Relaxed structures: Sb4SSe3I4

One point defect at a time was put into Sb4SSe3I4: Se vacancy (site 2 of 3); Sb vacancy (site 2 of 4); Se-on-I antisite (site 3 of 4). The perfect cell has 24 atoms. Its lattice was held, and the atoms relaxed.

A neutral Se vacancy (site 2 of 3) in Sb4SSe3I4 (Pm), 24-atom cell, relaxed in PBE+D3(BJ) (VASP):
23
Lattice="0 -8.1903 0 8.5872 0 -0.0304 -0.0362 4.0952 10.3277" pbc="T T T"
Se 7.204 -6.074 0.486
Se 7.003 -1.943 0.496
Sb 0.948 -2.422 1.006
Sb 1.012 -6.481 1.524
I 4.185 -4.103 1.764
I 4.203 0.025 1.776
I 8.397 -4.097 3.344
I 8.495 -0.018 3.454
Sb 5.352 -6.143 3.875
Sb 5.322 -2.101 3.867
Se 2.822 -6.114 4.603
Se 2.8 -2.053 4.575
S 5.595 -4.078 5.629
S 5.617 0.002 5.595
Sb 3.242 0.004 6.415
Sb 3.208 -4.063 6.488
I 0.101 2.13 6.903
I 0.177 -1.98 6.97
I 4.373 -2.014 8.533
I 4.299 2.046 8.512
Sb 7.454 -3.967 8.899
Sb 7.927 0.209 9.178
Se 1.37 -4.185 9.816

A neutral Sb vacancy (site 2 of 4) in Sb4SSe3I4 (Pm), 24-atom cell, spin-polarized, relaxed in PBE+D3(BJ) (VASP):
23
Lattice="0 -8.1903 0 8.5872 0 -0.0304 -0.0362 4.0952 10.3277" pbc="T T T"
Se 7.063 -2.048 0.411
Se 0.574 -6.143 0.804
Sb 0.91 -2.048 1.524
I 4.198 -4.108 1.782
I 4.198 0.013 1.782
I 8.239 -4.165 3.238
I 8.239 0.069 3.238
Sb 5.315 -2.048 3.841
Sb 5.235 -6.143 3.883
Se 2.682 -6.143 4.626
Se 2.749 -2.048 4.579
S 5.524 -4.089 5.617
S 5.524 -0.007 5.617
Sb 3.163 -4.067 6.444
Sb 3.163 -0.028 6.444
I -0.005 -2.048 6.835
I 8.443 2.048 6.889
I 4.403 -2.048 8.539
I 4.307 2.048 8.55
Sb 7.469 -4.116 8.919
Sb 7.469 0.02 8.919
Se 1.344 -4.036 9.875
Se 1.344 -0.059 9.875

A neutral Se-on-I antisite (site 3 of 4) in Sb4SSe3I4 (Pm), 24-atom cell, spin-polarized, relaxed in PBE+D3(BJ) (VASP):
24
Lattice="0 -8.1903 0 8.5872 0 -0.0304 -0.0362 4.0952 10.3277" pbc="T T T"
Se 7.085 -2.048 0.442
Se 7.147 -6.143 0.454
Sb 1.077 -6.143 1.295
Sb 1.01 -2.048 1.322
I 4.175 -4.097 1.808
I 4.175 0.001 1.808
I 8.421 -4.107 3.342
I 8.421 0.012 3.342
Sb 5.362 -6.143 3.882
Sb 5.275 -2.048 3.97
Se 2.827 -6.143 4.664
Se 2.792 -2.048 4.732
S 5.664 -4.114 5.641
S 5.664 0.019 5.641
Sb 3.359 -4.248 6.622
Sb 3.359 0.152 6.622
I 0.052 -2.048 6.884
I 0.108 2.048 6.883
Se 4.408 2.048 8.3
I 4.449 -2.048 8.584
Sb 7.477 -4.093 8.898
Sb 7.477 -0.002 8.898
Se 1.415 -4.107 9.767
Se 1.415 0.012 9.767
